Relaxed structures: In2GaAs3

In In2GaAs3, one In atom in 8 (site 1 of 2) was replaced by Si, Cd or Sn. All runs used one cell of 24 atoms, in which the atoms and the lattice relaxed.

Si substituting for In (site 1 of 2) in In2GaAs3 (P3m1), 1 in 8, relaxed in PBE (GPAW):
{"group": "P3m1", "cell": {"a": 8.523, "c": 10.377}, "sites": [["As", "1a", 0, 0, 0.3243], ["As", "1b", "1/3", "2/3", 0.6679], ["As", "1c", "2/3", "1/3", 0.992], ["As", "3d", 0.0019, 0.5009, 0.3475], ["As", "3d", 0.156, 0.312, 0.0086], ["As", "3d", 0.3293, 0.1646, 0.6501], ["Ga", "1b", "1/3", "2/3", 0.424], ["Ga", "3d", 0.3331, 0.1666, 0.4092], ["In", "1c", "2/3", "1/3", 0.7342], ["In", "3d", 0.1635, 0.327, 0.7489], ["In", "3d", 0.5024, 0.0049, 0.0922], ["Si", "1a", 0, 0, 0.0881]]}

Cd substituting for In (site 1 of 2) in In2GaAs3 (P3m1), 1 in 8, relaxed in PBE (GPAW):
{"group": "P3m1", "cell": {"a": 8.511, "c": 10.527}, "sites": [["As", "1a", 0, 0, 0.3457], ["As", "1b", "1/3", "2/3", 0.6514], ["As", "1c", "2/3", "1/3", 0.0004], ["As", "3d", 0.1647, 0.3294, 0.9971], ["As", "3d", 0.3344, 0.1672, 0.6551], ["As", "3d", 0.5003, 0.0006, 0.3433], ["Cd", "1a", 0, 0, 0.0963], ["Ga", "1b", "1/3", "2/3", 0.4141], ["Ga", "3d", 0.3309, 0.1654, 0.4174], ["In", "1c", "2/3", "1/3", 0.7481], ["In", "3d", 0.0038, 0.5019, 0.0889], ["In", "3d", 0.1674, 0.3347, 0.7462]]}

Sn substituting for In (site 1 of 2) in In2GaAs3 (P3m1), 1 in 8, relaxed in PBE (GPAW):
{"group": "P3m1", "cell": {"a": 8.586, "c": 10.503}, "sites": [["As", "1a", 0, 0, 0.3453], ["As", "1b", "1/3", "2/3", 0.6571], ["As", "1c", "2/3", "1/3", 0.9969], ["As", "3d", 0.0009, 0.5004, 0.3468], ["As", "3d", 0.1683, 0.3365, 0.999], ["As", "3d", 0.333, 0.1665, 0.6536], ["Ga", "1b", "1/3", "2/3", 0.418], ["Ga", "3d", 0.336, 0.168, 0.415], ["In", "1c", "2/3", "1/3", 0.742], ["In", "3d", 0.1659, 0.3318, 0.7427], ["In", "3d", 0.5023, 0.0046, 0.0935], ["Sn", "1a", 0, 0, 0.0888]]}
